Relaxed structures: Mg2CdZnTe4

One point defect at a time was put into Mg2CdZnTe4: Cd-on-Zn antisite; Te vacancy (next to 1 Cd, 2 Mg and 1 Zn). The perfect cell has 48 atoms. Its lattice was held, and the atoms relaxed.

Mg2CdZnTe4 (Amm2), relaxed in HSE06:
{"group": "Amm2", "cell": {"a": 4.524, "b": 9.071, "c": 12.839}, "sites": [["Cd", "2a", 0, 0, 0.999], ["Mg", "4e", 0.5, 0.2481, 0.75], ["Te", "2b", 0.5, 0, 0.1287], ["Te", "2b", 0.5, 0, 0.6179], ["Te", "4d", 0, 0.2402, 0.3772], ["Zn", "2a", 0, 0, 0.5001]]}

A neutral Cd-on-Zn antisite in Mg2CdZnTe4 (Amm2), 48-atom cell, relaxed in HSE06:
{"group": "C2", "cell": {"a": 20.243, "b": 12.839, "c": 12.813, "beta": 108.3}, "sites": [["Cd", "2a", 0, 0.5011, 0], ["Cd", "2a", 0, 0.9994, 0], ["Cd", "2b", 0, 0.4987, 0.5], ["Cd", "4c", 0.1669, 0.9991, 0.8336], ["Cd", "4c", 0.1684, 0.4991, 0.3369], ["Mg", "4c", 0.0004, 0.248, 0.2533], ["Mg", "4c", 0.0007, 0.752, 0.7492], ["Mg", "4c", 0.1661, 0.2497, 0.5823], ["Mg", "4c", 0.1672, 0.7497, 0.5843], ["Mg", "4c", 0.1673, 0.7523, 0.0826], ["Mg", "4c", 0.1686, 0.2481, 0.0852], ["Te", "4c", 0.0806, 0.8781, 0.6595], ["Te", "4c", 0.0832, 0.6284, 0.4166], ["Te", "4c", 0.0834, 0.117, 0.4179], ["Te", "4c", 0.0835, 0.1287, 0.9167], ["Te", "4c", 0.0843, 0.3711, 0.1689], ["Te", "4c", 0.0862, 0.8771, 0.1726], ["Te", "4c", 0.0866, 0.3769, 0.6728], ["Te", "4c", 0.0877, 0.6244, 0.9121], ["Te", "4c", 0.2457, 0.8764, 0.4914], ["Te", "4c", 0.2457, 0.3785, 0.9931], ["Te", "4c", 0.2496, 0.117, 0.2519], ["Te", "4c", 0.2498, 0.6287, 0.2499], ["Zn", "2b", 0, 0, 0.5], ["Zn", "4c", 0.1656, 0.9997, 0.3329], ["Zn", "4c", 0.1676, 0.5004, 0.8308]]}

A neutral Cd-on-Zn antisite in Mg2CdZnTe4 (Amm2), 48-atom cell, relaxed in PBEsol:
{"group": "C2", "cell": {"a": 20.084, "b": 12.737, "c": 12.71, "beta": 108.33}, "sites": [["Cd", "2a", 0, 0.5013, 0], ["Cd", "2a", 0, 0.9995, 0], ["Cd", "2b", 0, 0.4986, 0.5], ["Cd", "4c", 0.1668, 0.9991, 0.8336], ["Cd", "4c", 0.1687, 0.4991, 0.3374], ["Mg", "4c", 0.0006, 0.2481, 0.2538], ["Mg", "4c", 0.0008, 0.7521, 0.7495], ["Mg", "4c", 0.1658, 0.2497, 0.5817], ["Mg", "4c", 0.1671, 0.7523, 0.0822], ["Mg", "4c", 0.1675, 0.7496, 0.5849], ["Mg", "4c", 0.169, 0.2482, 0.0856], ["Te", "4c", 0.0804, 0.8794, 0.6591], ["Te", "4c", 0.0833, 0.6276, 0.4167], ["Te", "4c", 0.0833, 0.1151, 0.4178], ["Te", "4c", 0.0835, 0.1281, 0.9167], ["Te", "4c", 0.0844, 0.3722, 0.169], ["Te", "4c", 0.0863, 0.8783, 0.1729], ["Te", "4c", 0.0868, 0.3782, 0.6732], ["Te", "4c", 0.088, 0.6227, 0.9117], ["Te", "4c", 0.2453, 0.8775, 0.4906], ["Te", "4c", 0.2456, 0.3799, 0.9926], ["Te", "4c", 0.2494, 0.1151, 0.2521], ["Te", "4c", 0.2499, 0.628, 0.2499], ["Zn", "2b", 0, 0.0001, 0.5], ["Zn", "4c", 0.1653, 0.9997, 0.3328], ["Zn", "4c", 0.1678, 0.5004, 0.8305]]}

A neutral Cd-on-Zn antisite in Mg2CdZnTe4 (Amm2), 48-atom cell, relaxed in r2SCAN:
{"group": "C2", "cell": {"a": 20.226, "b": 12.81, "c": 12.804, "beta": 108.28}, "sites": [["Cd", "2a", 0, 0.5014, 0], ["Cd", "2a", 0, 0.9992, 0], ["Cd", "2b", 0, 0.4983, 0.5], ["Cd", "4c", 0.1669, 0.9988, 0.8336], ["Cd", "4c", 0.1686, 0.4989, 0.3373], ["Mg", "4c", 0.0004, 0.2479, 0.2534], ["Mg", "4c", 0.0007, 0.7522, 0.7491], ["Mg", "4c", 0.166, 0.2496, 0.5822], ["Mg", "4c", 0.1672, 0.7496, 0.5843], ["Mg", "4c", 0.1674, 0.7524, 0.0826], ["Mg", "4c", 0.1687, 0.248, 0.0853], ["Te", "4c", 0.0804, 0.8786, 0.6589], ["Te", "4c", 0.0832, 0.6284, 0.4166], ["Te", "4c", 0.0833, 0.1164, 0.4179], ["Te", "4c", 0.0835, 0.1288, 0.9167], ["Te", "4c", 0.0843, 0.3711, 0.1689], ["Te", "4c", 0.0864, 0.8775, 0.1731], ["Te", "4c", 0.0868, 0.3772, 0.6733], ["Te", "4c", 0.0881, 0.6242, 0.9116], ["Te", "4c", 0.2453, 0.8766, 0.4907], ["Te", "4c", 0.2454, 0.379, 0.9924], ["Te", "4c", 0.2495, 0.1164, 0.2521], ["Te", "4c", 0.2498, 0.6287, 0.2498], ["Zn", "2b", 0, 0.0001, 0.5], ["Zn", "4c", 0.1654, 0.9997, 0.3329], ["Zn", "4c", 0.1677, 0.5005, 0.8305]]}

A neutral Te vacancy (next to 1 Cd, 2 Mg and 1 Zn) in Mg2CdZnTe4 (Amm2), 48-atom cell, relaxed in HSE06:
47
Lattice="9.0483 -4.5357 6.4195 -9.0483 4.5357 6.4195 -9.0483 -9.0713 0" pbc="T T T"
Cd -0.01 -0.018 0.036
Te -6.775 -4.563 1.518
Te -2.23 -4.589 1.535
Te -6.846 -9.226 1.792
Te -2.208 -0.145 1.801
Mg -6.752 -2.197 3.084
Mg -2.208 -6.853 3.226
Mg -11.358 -6.822 3.207
Mg -6.75 -6.833 3.206
Mg -1.99 -2.479 3.397
Mg 2.008 -2.495 3.4
Te -9.057 -6.86 4.834
Te -4.506 -6.892 4.847
Te -9.014 -2.164 4.775
Te -4.454 -2.189 4.787
Te -4.584 2.169 4.823
Te 0.012 -6.826 4.877
Te 4.407 -2.253 4.917
Cd 0.01 -3.855 5.544
Zn -4.514 -9.074 6.387
Zn 0.002 -9.02 6.412
Cd -9.046 -4.462 6.402
Cd -4.463 -4.515 6.443
Zn -13.555 -0.016 6.425
Zn -9.04 -0.032 6.419
Zn -4.555 -0.018 6.371
Cd -13.646 -4.578 6.46
Cd 4.535 -4.618 6.556
Zn -9.067 -8.526 6.843
Te -2.03 -4.474 7.821
Te 2.049 -4.505 7.831
Te -2.275 -9.086 7.938
Te -6.786 -0.063 7.946
Te -6.772 -9.066 7.994
Te -2.317 -0.002 7.989
Te -11.326 -4.591 8.062
Te -6.768 -4.574 8.059
Mg -2.223 -6.717 9.502
Mg -2.239 -2.371 9.596
Mg 2.204 -2.374 9.573
Mg -11.405 -6.818 9.714
Mg -6.777 -6.802 9.712
Mg -6.801 -2.317 9.666
Te -9.085 -6.729 11.304
Te -4.465 -6.746 11.273
Te -4.487 -2.378 11.267
Te -0.005 -2.369 11.282

A neutral Te vacancy (next to 1 Cd, 2 Mg and 1 Zn) in Mg2CdZnTe4 (Amm2), 48-atom cell, relaxed in PBEsol:
47
Lattice="8.9784 -4.4981 6.3685 -8.9784 4.4981 6.3685 -8.9784 -8.9962 0" pbc="T T T"
Cd -0.014 -0.011 0.054
Te -6.722 -4.523 1.479
Te -2.213 -4.534 1.511
Te -6.794 -9.176 1.785
Te -2.195 -0.17 1.798
Mg -6.691 -2.176 3.05
Mg -11.279 -6.764 3.172
Mg -6.692 -6.778 3.169
Mg -2.188 -6.791 3.19
Mg -1.908 -2.48 3.433
Mg 1.933 -2.498 3.429
Te -8.935 -2.129 4.75
Te -8.987 -6.8 4.793
Te -4.467 -6.834 4.821
Te -4.41 -2.158 4.754
Te -4.559 2.148 4.794
Te 0.011 -6.762 4.859
Te 4.362 -2.233 4.894
Cd 0.012 -3.843 5.508
Zn -4.481 -8.998 6.331
Cd -8.971 -4.425 6.341
Zn -4.526 -0.015 6.322
Zn 0 -8.944 6.364
Cd -13.551 -4.544 6.412
Cd -4.428 -4.468 6.384
Zn -13.444 -0.01 6.377
Zn -8.97 -0.025 6.379
Cd 4.508 -4.578 6.513
Zn -8.998 -8.449 6.782
Te 2.005 -4.467 7.724
Te -1.987 -4.431 7.716
Te -2.259 -9.007 7.85
Te -6.717 -8.994 7.904
Te -6.735 -0.051 7.87
Te -2.304 -0.008 7.896
Te -11.236 -4.557 7.979
Te -6.712 -4.541 7.982
Mg -2.2 -6.655 9.42
Mg -2.217 -2.351 9.515
Mg 2.176 -2.357 9.489
Mg -11.324 -6.77 9.634
Mg -6.727 -6.755 9.641
Mg -6.747 -2.292 9.585
Te -9.022 -6.667 11.235
Te -4.423 -6.685 11.203
Te -4.45 -2.359 11.191
Te -0.007 -2.346 11.214

A neutral Te vacancy (next to 1 Cd, 2 Mg and 1 Zn) in Mg2CdZnTe4 (Amm2), 48-atom cell, relaxed in r2SCAN:
47
Lattice="9.04 -4.5334 6.4049 -9.04 4.5334 6.4049 -9.04 -9.0669 0" pbc="T T T"
Cd -0.009 -0.019 0.038
Te -6.769 -4.562 1.504
Te -2.23 -4.585 1.528
Te -6.84 -9.228 1.796
Te -2.203 -0.152 1.807
Mg -6.749 -2.195 3.07
Mg -2.204 -6.851 3.221
Mg -11.349 -6.817 3.199
Mg -6.744 -6.829 3.198
Mg -1.99 -2.484 3.406
Mg 2.012 -2.5 3.408
Te -9.049 -6.862 4.826
Te -4.502 -6.894 4.841
Te -9.005 -2.153 4.769
Te -4.46 -2.181 4.781
Te -4.582 2.163 4.815
Te 0.012 -6.82 4.876
Te 4.413 -2.248 4.914
Cd 0.011 -3.822 5.511
Zn -4.506 -9.069 6.371
Zn 0.002 -9.011 6.392
Cd -13.638 -4.576 6.445
Cd -9.039 -4.458 6.385
Cd -4.46 -4.512 6.431
Zn -13.541 -0.016 6.41
Zn -9.033 -0.031 6.409
Zn -4.557 -0.017 6.356
Cd 4.536 -4.62 6.549
Zn -9.059 -8.519 6.827
Te -2.02 -4.47 7.794
Te 2.04 -4.501 7.802
Te -2.271 -9.081 7.912
Te -6.78 -0.063 7.924
Te -6.769 -9.065 7.961
Te -11.317 -4.59 8.044
Te -6.764 -4.575 8.044
Te -2.313 -0.006 7.954
Mg -2.22 -6.71 9.477
Mg 2.2 -2.373 9.548
Mg -2.235 -2.37 9.572
Mg -6.795 -2.318 9.647
Mg -11.39 -6.821 9.688
Mg -6.772 -6.806 9.689
Te -4.48 -2.384 11.246
Te -9.076 -6.721 11.284
Te -4.46 -6.737 11.25
Te -0.005 -2.374 11.262
